Relaxed structures: InGa4BAs6

One point defect at a time was put into InGa4BAs6: As vacancy (next to 4 Ga); B-on-As antisite (next to 2 Ga and 2 In); As vacancy (next to 2 B and 2 Ga). The perfect cell has 24 atoms. Its lattice was held, and the atoms relaxed.

A neutral As vacancy (next to 4 Ga) in InGa4BAs6 (P-4m2), 24-atom cell, relaxed in r2SCAN:
23
Lattice="-3.9319 3.9319 0 -3.9319 -3.9319 0 3.9319 0 17.0666" pbc="T T T"
B -4.005 0.025 0.085
B -0.073 -0.033 0.085
As -2.074 -0.143 1.244
As -6.006 0.135 1.244
Ga -2.424 1.962 2.289
Ga -2.449 -1.97 3.114
As -4.016 1.962 4.038
Ga -3.639 -0.177 5.233
Ga 0.293 0.169 5.233
As -5.636 -0.056 6.708
As -1.704 0.049 6.708
In -1.813 -1.97 8.386
In -1.915 1.962 8.478
As 0.109 1.962 10.124
As 0.057 -1.97 10.189
Ga -3.903 -0.028 11.607
Ga 0.029 0.021 11.607
As -1.955 0.008 13.085
As 1.977 -0.015 13.085
Ga -2.009 -1.97 14.525
Ga -2.031 1.962 14.564
As -0.094 -1.97 16.044
As -0.05 1.962 16.016

A neutral As vacancy (next to 4 Ga) in InGa4BAs6 (P-4m2), 24-atom cell, relaxed in PBEsol:
23
Lattice="-3.9218 3.9218 0 -3.9218 -3.9218 0 3.9218 0 17.019" pbc="T T T"
B -3.992 0.031 0.098
B -0.07 -0.039 0.098
As -2.06 -0.15 1.234
As -5.982 0.143 1.234
Ga -2.411 1.957 2.29
Ga -2.437 -1.965 3.089
As -4.013 1.957 4.038
Ga -3.631 -0.225 5.188
Ga 0.291 0.217 5.188
As -5.621 -0.06 6.668
As -1.699 0.052 6.668
In -1.796 -1.965 8.344
In -1.932 1.957 8.444
As 0.108 1.957 10.071
As 0.049 -1.965 10.168
Ga -3.895 -0.039 11.576
Ga 0.027 0.031 11.576
As -1.95 0.011 13.059
As 1.972 -0.018 13.059
Ga -2 -1.965 14.5
Ga -2.033 1.957 14.549
As -0.097 -1.965 16.038
As -0.047 1.957 15.999

A neutral As vacancy (next to 4 Ga) in InGa4BAs6 (P-4m2), 24-atom cell, relaxed in r2SCAN+rVV10:
23
Lattice="-3.9173 3.9173 0 -3.9173 -3.9173 0 3.9173 0 17.012" pbc="T T T"
B -3.988 0.029 0.093
B -0.07 -0.037 0.093
As -2.06 -0.146 1.25
As -5.977 0.138 1.25
Ga -2.399 1.955 2.298
Ga -2.448 -1.962 3.113
As -4.006 1.955 4.028
Ga -3.627 -0.193 5.199
Ga 0.29 0.186 5.199
As -5.616 -0.059 6.674
As -1.698 0.051 6.674
In -1.804 -1.962 8.348
In -1.919 1.955 8.444
As 0.107 1.955 10.081
As 0.052 -1.962 10.158
Ga -3.889 -0.032 11.568
Ga 0.028 0.025 11.568
As -1.947 0.009 13.044
As 1.97 -0.016 13.044
Ga -1.999 -1.962 14.48
Ga -2.026 1.955 14.524
As -0.094 -1.962 16.003
As -0.047 1.955 15.969

A neutral B-on-As antisite (next to 2 Ga and 2 In) in InGa4BAs6 (P-4m2), 24-atom cell, relaxed in r2SCAN:
24
Lattice="-3.9319 3.9319 0 -3.9319 -3.9319 0 3.9319 0 17.0666" pbc="T T T"
B -3.939 0 0.039
B 0.007 0 0.039
As -1.966 0 1.148
As -5.898 0 1.178
Ga -1.966 -1.942 2.657
Ga -1.966 1.942 2.657
As -3.932 -1.966 4.085
As -3.932 1.966 4.085
Ga -4.152 0 5.618
Ga 0.22 0 5.618
B -5.898 0 6.76
As -1.966 0 6.824
In -1.966 -2.213 8.31
In -1.966 2.213 8.31
As 0 -1.966 10.12
As 0 1.966 10.12
Ga -3.902 0 11.559
Ga -0.03 0 11.559
As 1.966 0 13.026
As -1.966 0 13.07
Ga -1.966 -1.979 14.499
Ga -1.966 1.979 14.499
As 0 -1.966 15.978
As 0 1.966 15.978

A neutral B-on-As antisite (next to 2 Ga and 2 In) in InGa4BAs6 (P-4m2), 24-atom cell, relaxed in PBEsol:
24
Lattice="-3.9218 3.9218 0 -3.9218 -3.9218 0 3.9218 0 17.019" pbc="T T T"
B -3.929 0 0.042
B 0.007 0 0.042
As -1.961 0 1.133
As -5.883 0 1.165
Ga -1.961 -1.936 2.648
Ga -1.961 1.936 2.648
As -3.922 -1.961 4.08
As -3.922 1.961 4.08
Ga -4.148 0 5.616
Ga 0.226 0 5.616
B -5.883 0 6.759
As -1.961 0 6.8
In -1.961 -2.207 8.265
In -1.961 2.207 8.265
As 0 -1.961 10.074
As 0 1.961 10.074
Ga -3.892 0 11.518
Ga -0.03 0 11.518
As -1.961 0 13.037
As 1.961 0 12.991
Ga -1.961 -1.976 14.466
Ga -1.961 1.976 14.466
As 0 -1.961 15.953
As 0 1.961 15.953

A neutral B-on-As antisite (next to 2 Ga and 2 In) in InGa4BAs6 (P-4m2), 24-atom cell, relaxed in r2SCAN+rVV10:
24
Lattice="-3.9173 3.9173 0 -3.9173 -3.9173 0 3.9173 0 17.012" pbc="T T T"
B -3.925 0 0.037
B 0.007 0 0.037
As -1.959 0 1.138
As -5.876 0 1.169
Ga -1.959 -1.935 2.633
Ga -1.959 1.935 2.633
As -3.917 -1.959 4.06
As -3.917 1.959 4.06
Ga -4.134 0 5.576
Ga 0.217 0 5.576
B -5.876 0 6.72
As -1.959 0 6.793
In -1.959 -2.209 8.307
In -1.959 2.209 8.307
As 0 -1.959 10.099
As 0 1.959 10.099
Ga -3.885 0 11.535
Ga -0.032 0 11.535
As -1.959 0 13.042
As 1.959 0 12.992
Ga -1.959 -1.974 14.459
Ga -1.959 1.974 14.459
As 0 -1.959 15.934
As 0 1.959 15.934

A neutral As vacancy (next to 2 B and 2 Ga) in InGa4BAs6 (P-4m2), 24-atom cell, spin-polarized, relaxed in r2SCAN:
23
Lattice="-3.9319 3.9319 0 -3.9319 -3.9319 0 3.9319 0 17.0666" pbc="T T T"
B -3.932 -3.472 0.124
B -3.932 -0.46 0.124
As -5.898 0 0.999
As -1.966 0 0.999
Ga -1.926 -1.966 2.5
Ga -2.006 1.966 2.5
As -3.932 -1.966 3.906
As -3.932 1.966 3.977
Ga -3.932 -0.014 5.406
Ga 0 0.014 5.406
As -5.898 0 6.838
As -1.966 0 6.838
In -2.002 -1.966 8.543
In -1.93 1.966 8.543
As 0 -1.966 10.173
As 0 1.966 10.286
Ga 0 -0.072 11.681
Ga -3.932 0.072 11.681
As -1.966 0 13.134
As 1.966 0 13.134
Ga -2.408 -1.966 14.576
Ga -1.524 1.966 14.576
As 0 -1.966 15.813

A neutral As vacancy (next to 2 B and 2 Ga) in InGa4BAs6 (P-4m2), 24-atom cell, spin-polarized, relaxed in r2SCAN+rVV10:
23
Lattice="-3.9173 3.9173 0 -3.9173 -3.9173 0 3.9173 0 17.012" pbc="T T T"
B -3.917 -3.477 0.1
B -3.917 -0.44 0.1
As -5.876 0 0.981
As -1.959 0 0.981
Ga -1.92 -1.959 2.482
Ga -1.997 1.959 2.482
As -3.917 -1.959 3.888
As -3.917 1.959 3.957
Ga -3.917 -0.013 5.386
Ga 0 0.013 5.386
As -5.876 0 6.816
As -1.959 0 6.816
In -2.001 -1.959 8.521
In -1.917 1.959 8.521
As 0 -1.959 10.142
As 0 1.959 10.271
Ga 0 -0.079 11.656
Ga -3.917 0.079 11.656
As -1.959 0 13.108
As 1.959 0 13.108
Ga -2.412 -1.959 14.549
Ga -1.505 1.959 14.549
As 0 -1.959 15.749
